Relaxed structures: LaAuGa2

In LaAuGa2, every Au atom was replaced by Cu, Zn or Ag. Each began in the structure of LaAuGa2, and the atoms and the lattice relaxed within its symmetry.

LaAuGa2 (R-3m), relaxed in HSE12s:
{"group": "R-3m", "cell": {"a": 4.366, "c": 16.311}, "sites": [["Au", "3b", 0, 0, 0.5], ["Ga", "6c", 0, 0, 0.2144], ["La", "3a", 0, 0, 0]]}

LaCuGa2 (R-3m), relaxed in HSE12s:
{"group": "R-3m", "cell": {"a": 4.228, "c": 16.54}, "sites": [["Cu", "3b", 0, 0, 0.5], ["Ga", "6c", 0, 0, 0.2083], ["La", "3a", 0, 0, 0]]}

LaZnGa2 (R-3m), relaxed in HSE12s:
{"group": "R-3m", "cell": {"a": 4.313, "c": 16.494}, "sites": [["Ga", "6c", 0, 0, 0.2148], ["La", "3a", 0, 0, 0], ["Zn", "3b", 0, 0, 0.5]]}

LaAgGa2 (R-3m), relaxed in HSE12s:
{"group": "R-3m", "cell": {"a": 4.42, "c": 16.276}, "sites": [["Ag", "3b", 0, 0, 0.5], ["Ga", "6c", 0, 0, 0.2134], ["La", "3a", 0, 0, 0]]}

LaCuGa2 (R-3m), held on the lattice of LaAuGa2, relaxed in r2SCAN:
{"group": "R-3m", "cell": {"a": 4.355, "c": 16.221}, "sites": [["Cu", "3b", 0, 0, 0.5], ["Ga", "6c", 0, 0, 0.2092], ["La", "3a", 0, 0, 0]]}

LaCuGa2 (R-3m), held on the lattice of LaAuGa2, relaxed in PBEsol:
{"group": "R-3m", "cell": {"a": 4.343, "c": 15.748}, "sites": [["Cu", "3b", 0, 0, 0.5], ["Ga", "6c", 0, 0, 0.2106], ["La", "3a", 0, 0, 0]]}

LaCuGa2 (R-3m), held on the lattice of LaAuGa2, relaxed in HSE06:
{"group": "R-3m", "cell": {"a": 4.365, "c": 16.251}, "sites": [["Cu", "3b", 0, 0, 0.5], ["Ga", "6c", 0, 0, 0.2092], ["La", "3a", 0, 0, 0]]}

LaCuGa2 (R-3m), held on the lattice of LaAuGa2, relaxed in HSE12s:
{"group": "R-3m", "cell": {"a": 4.367, "c": 16.309}, "sites": [["Cu", "3b", 0, 0, 0.5], ["Ga", "6c", 0, 0, 0.2087], ["La", "3a", 0, 0, 0]]}
